SnSiC2 (R3m)

The starting structure is that of SiC (F-43m), with half of the Si replaced by Sn in one ordered arrangement.

Method
VASP relaxed the cell in PBEsol, with PBE PAW potentials (C, Si, Sn_d), a 520 eV cutoff, Gaussian smearing of 0.02 eV. That geometry also served for G0W0@PBEsol (VASP) and GLLB-SC (GPAW). A copy was also relaxed with the machine-learned potential PET-OMAD-S.

Computing times, on virtual CPUs of a shared server
Method | k-points | One run
PBEsol (VASP) | 10×10×10 | not given
GLLB-SC (GPAW) | 10×10×10 | 80 s on 2 CPUs
PBE0@PBE (GPAW) | 6×6×6 | 6.9 min on 2 CPUs
G0W0@PBEsol (VASP) | 5×5×5 | not given
PET-OMAD-S | n/a | under 1 s on 1 CPU
One run is the wall time to compute the 4-atom cell from scratch, at fixed geometry with those k-points, plus any analysis of its bands, orbitals and charges, which differs between methods.

The G0W0@PBEsol k-mesh misses a band edge, which was reached by a step of 0.58 eV along the PBEsol bands. The formation energy's elemental references include diamond-cubic C.

Structure
The crystal is trigonal (R3m). Its primitive cell in extended XYZ format, in Å:
4
Lattice="-3.3224 0 0 -1.6612 -2.8773 0 1.6612 -0.9591 5.4609" pbc="T T T"
C -1.661 -0.959 5.316
C 0 -1.918 2.9
Si 0 -1.918 4.75
Sn -1.661 -2.877 2.051

Si has 4 C at 1.85 to 2.00 Å; Sn has 4 C at 2.10 to 2.20 Å.

Properties
Property | Method and value
Band gap (eV) | PBEsol gives 0.87, G0W0@PBEsol gives 1.61, GLLB-SC gives 1.89
Formation energy (eV/atom) | PBEsol gives 0.393, PET-OMAD-S gives 0.400
Volume per atom (Å³) | PBEsol gives 13.05, PET-OMAD-S gives 13.06
Mean static permittivity | PBEsol gives 12.1
Bulk modulus (GPa) | PBEsol gives 169, PET-OMAD-S gives 163
Harmonic-mean electron mass (m_e) | PBEsol gives 0.313, GLLB-SC gives 0.328
Harmonic-mean hole mass (m_e) | PBEsol gives 0.41, GLLB-SC gives 0.38

In PBEsol the gap is indirect; the valence edge is mainly C p.

Stability
At 0 K, PBEsol finds no imaginary vibration at the zone centre. In PBEsol it is unstable against its elements.